Relaxed structures: Al2BAs3

One point defect at a time was put into Al2BAs3: B vacancy; As vacancy (next to 1 B); B interstitial. The perfect cell has 30 atoms. Its lattice was held, and the atoms relaxed.

A neutral B vacancy in Al2BAs3 (Imm2), 30-atom cell, relaxed in r2SCAN:
29
Lattice="-5.6554 5.7125 -2.7318 5.6554 5.7125 2.7318 7.5405 0 -5.4637" pbc="T T T"
Al 3.741 3.863 -5.51
Al 3.741 7.562 -5.51
Al 7.535 3.849 -5.437
Al 7.535 7.576 -5.437
As 7.54 1.696 -4.329
As 7.54 9.729 -4.329
As 3.762 1.733 -4.241
As 3.762 9.692 -4.241
As 0.098 5.713 -3.88
As 3.774 5.713 -3.86
As -3.534 5.713 -3.842
As 7.454 5.713 -3.814
Al 5.705 1.885 -2.755
Al 5.705 9.54 -2.755
Al 1.903 1.852 -2.687
B -1.751 5.713 -2.745
B 1.929 5.713 -2.703
B 5.617 5.713 -2.678
B 9.299 5.713 -2.692
Al 1.903 9.573 -2.687
As -1.858 4.008 -1.522
As 1.871 4.004 -1.51
As 5.637 4.01 -1.461
As -1.858 7.417 -1.522
As 1.871 7.421 -1.51
As 5.637 7.415 -1.461
Al 3.737 3.862 0.056
Al 3.737 7.563 0.056
As 3.54 5.713 1.651

A neutral B vacancy in Al2BAs3 (Imm2), 30-atom cell, relaxed in PBEsol:
29
Lattice="-5.6264 5.7013 -2.7303 5.6264 5.7013 2.7303 7.5019 0 -5.4606" pbc="T T T"
Al 3.699 3.86 -5.513
Al 3.699 7.543 -5.513
Al 7.493 3.819 -5.408
Al 7.493 7.583 -5.408
As 7.501 1.597 -4.39
As 7.501 9.806 -4.39
As 3.746 1.727 -4.247
As 3.746 9.676 -4.247
As 0.1 5.701 -3.87
As -3.541 5.701 -3.796
As 3.749 5.701 -3.845
As 7.414 5.701 -3.803
Al 5.7 1.88 -2.762
Al 5.7 9.523 -2.762
Al 1.897 1.838 -2.673
B -1.733 5.701 -2.743
B 1.915 5.701 -2.702
B 5.587 5.701 -2.681
B 9.248 5.701 -2.689
Al 1.897 9.564 -2.673
As -1.849 4.008 -1.524
As 1.853 4.002 -1.509
As 5.611 4.007 -1.47
As -1.849 7.395 -1.524
As 1.853 7.4 -1.509
As 5.611 7.395 -1.47
Al 3.718 3.86 0.064
Al 3.718 7.543 0.064
As 3.549 5.701 1.688

A neutral As vacancy (next to 1 B) in Al2BAs3 (Imm2), 30-atom cell, relaxed in r2SCAN (doubtful: the result may have an error that comes from the set-up or the analysis):
29
Lattice="-5.6554 5.7125 -2.7318 5.6554 5.7125 2.7318 7.5405 0 -5.4637" pbc="T T T"
B 1.876 5.732 -8.113
Al 3.645 7.566 -5.467
Al 3.788 3.742 -5.284
As 7.299 1.724 -4.182
As 3.779 9.725 -4.204
As 7.607 9.709 -4.181
As 7.577 5.708 -3.88
As -0.062 5.769 -3.851
As 3.787 5.746 -3.822
As -3.765 5.786 -3.848
B 9.438 5.358 -2.975
Al 2.372 1.91 -2.818
Al 5.135 1.899 -2.831
B -1.926 5.709 -2.667
B 5.692 5.739 -2.659
B 1.895 5.757 -2.692
Al 1.85 9.608 -2.718
Al 5.707 9.578 -2.691
As 1.877 3.998 -1.553
As -1.936 3.98 -1.462
As 5.645 3.983 -1.539
As -1.937 7.449 -1.476
As 5.892 7.441 -1.457
As 1.948 7.47 -1.507
Al -0.009 3.8 -0.035
Al 3.753 3.854 -0.029
Al 0.027 7.613 -0.001
Al 3.882 7.601 -0.006
As 3.766 5.713 1.61

A neutral As vacancy (next to 1 B) in Al2BAs3 (Imm2), 30-atom cell, relaxed in PBEsol (doubtful: the result may have an error that comes from the set-up or the analysis):
29
Lattice="-5.6264 5.7013 -2.7303 5.6264 5.7013 2.7303 7.5019 0 -5.4606" pbc="T T T"
B 1.871 5.721 -8.113
Al 3.619 7.558 -5.455
Al 3.77 3.684 -5.243
As 7.253 1.714 -4.185
As 3.76 9.724 -4.194
As 7.583 9.701 -4.177
As 7.535 5.704 -3.869
As 3.769 5.726 -3.814
As -3.753 5.785 -3.833
As -0.064 5.762 -3.833
B 9.392 5.364 -2.964
Al 2.367 1.896 -2.836
Al 5.099 1.881 -2.846
B -1.923 5.702 -2.665
B 1.883 5.748 -2.701
B 5.664 5.722 -2.672
Al 1.833 9.592 -2.706
Al 5.684 9.56 -2.681
As 1.861 3.992 -1.578
As 5.621 3.97 -1.562
As -1.94 3.984 -1.459
As -1.935 7.436 -1.484
As 1.946 7.445 -1.51
As 5.871 7.41 -1.467
Al -0.007 3.797 -0.033
Al 3.732 3.853 -0.04
Al 0.024 7.605 0
Al 3.876 7.59 0.001
As 3.758 5.705 1.624

A neutral B interstitial in Al2BAs3 (Imm2), 30-atom cell, relaxed in r2SCAN:
31
Lattice="-5.6554 5.7125 -2.7318 5.6554 5.7125 2.7318 7.5405 0 -5.4637" pbc="T T T"
Al 3.713 7.63 -5.491
Al 3.753 3.879 -5.373
Al 7.485 7.58 -5.392
As 3.797 1.69 -4.261
As 7.516 1.701 -4.286
As 3.833 9.713 -4.233
As 7.563 9.711 -4.202
As 7.929 5.64 -3.909
As -3.767 5.7 -3.851
As 3.367 5.806 -3.872
As -0.128 5.729 -3.79
Al 1.862 1.781 -2.815
B 6.296 5.247 -2.843
B 5.015 6.175 -2.821
Al 5.662 1.771 -2.738
B -5.595 5.684 -2.715
B -1.953 5.746 -2.673
B 1.66 5.736 -2.653
B 9.659 5.685 -2.713
Al 1.992 9.502 -2.656
Al 5.668 9.653 -2.704
As 1.896 3.935 -1.599
As 5.826 3.822 -1.49
As -1.913 7.474 -1.502
As 5.502 7.592 -1.468
As -1.915 4.078 -1.415
As 1.83 7.413 -1.415
Al 3.81 3.875 -0.085
Al 0.062 3.802 -0.044
Al 3.694 7.647 0.122
As 3.908 5.693 1.593

A neutral B interstitial in Al2BAs3 (Imm2), 30-atom cell, relaxed in PBEsol:
31
Lattice="-5.6264 5.7013 -2.7303 5.6264 5.7013 2.7303 7.5019 0 -5.4606" pbc="T T T"
Al 3.697 7.613 -5.483
Al 3.736 3.865 -5.358
Al 7.447 7.574 -5.395
As 3.78 1.671 -4.268
As 7.473 1.689 -4.282
As 3.813 9.702 -4.239
As 7.53 9.7 -4.204
As 7.927 5.642 -3.918
As 3.322 5.781 -3.864
As -3.747 5.691 -3.831
As -0.143 5.715 -3.775
B 6.292 5.249 -2.87
Al 1.849 1.758 -2.823
B 4.967 6.124 -2.808
Al 5.627 1.773 -2.725
B -5.559 5.674 -2.709
B -1.952 5.741 -2.672
B 9.634 5.673 -2.713
Al 5.641 9.627 -2.697
B 1.63 5.719 -2.648
Al 1.991 9.488 -2.643
As 1.88 3.922 -1.62
As 5.8 3.849 -1.499
As -1.903 7.465 -1.517
As 5.457 7.55 -1.467
As -1.906 4.094 -1.41
As 1.823 7.388 -1.425
Al 3.784 3.885 -0.093
Al 0.066 3.793 -0.037
Al 3.662 7.643 0.144
As 3.905 5.684 1.605
